CoCu2Al3 (C2/m)

This crystal was built from CoAl (Pm-3m) by replacing 66.7% of the Co by Cu in an ordered pattern.

The geometry is from PBEsol (our DFT code, 420 eV cutoff) under symmetry constraints. Values from the hybrid HSE06 (our DFT code) and the machine-learned potential MACE-MPA-0 follow a separate relaxation.

Computing times, on virtual CPUs of a shared AMD EPYC server
Method | k-points | One run
PBEsol (our DFT code) | 10×10×8 | 2.5 min on 1 CPU
MS-B86bl (VASP) | 10×10×8 | not given
r2SCAN (our DFT code) | 10×10×8 | 69 s on 2 CPUs
HSEsol (our DFT code) | 10×10×8 | 96 s on 16 CPUs
HSE06 (our DFT code) | 10×10×8 | 82 s on 16 CPUs
MACE-MPA-0 | n/a | under 1 s on 1 CPU
One run is the wall time to compute the 12-atom cell from scratch, at fixed geometry with those k-points, plus any analysis of its bands, orbitals and charges, which differs between methods.

The properties listed below are for a state with no moment on Co. HSE06 tends to make a metal's bands too wide and its moments too large, so a GGA is often nearer to measurement. The density of states is a broadened average over interpolated bands, and can be 20% or more from the value at the Fermi level itself. The k-mesh alone changes the proportions of a cell here by 13.4%, so axial ratios and single lattice constants are uncertain by about that much.

The crystal is monoclinic (C2/m). Its primitive cell in POSCAR format:
CoCu2Al3
1.0
-2.9249 2.9044 2.8867
-2.9249 -2.9044 2.8867
2.9278 0 5.7764
Al Co Cu
6 2 4
Direct
0.1641 0.6739 0.3264
0.3333 0.8333 0.6667
0.5026 0.9928 0.0069
0.6739 0.1641 0.3264
0.8333 0.3333 0.6667
0.9928 0.5026 0.0069
0.9997 0.9997 0.9946
0.667 0.667 0.3387
0.1675 0.1675 0.3314
0.3333 0.3333 0.6667
0.4992 0.4992 0.0019
0.8333 0.8333 0.6667

Property | Method and value
Formation energy (eV/atom) | PBEsol gives −0.348, HSE06 gives −0.248, MACE-MPA-0 gives −0.331
Volume per atom (Å³) | PBEsol gives 12.27, HSE06 gives 12.40, MACE-MPA-0 gives 12.55
Bulk modulus (GPa) | MACE-MPA-0 gives 151
Density of states within 0.4 eV of E_F (states/eV per atom) | PBEsol gives 0.38, HSE06 gives 0.27

It has no band gap in PBEsol. It has none in HSEsol or HSE06 either. The force field EAM has no result, as it relaxes the crystal to another structure.

At 0 K, PBEsol finds no imaginary vibration at the zone centre.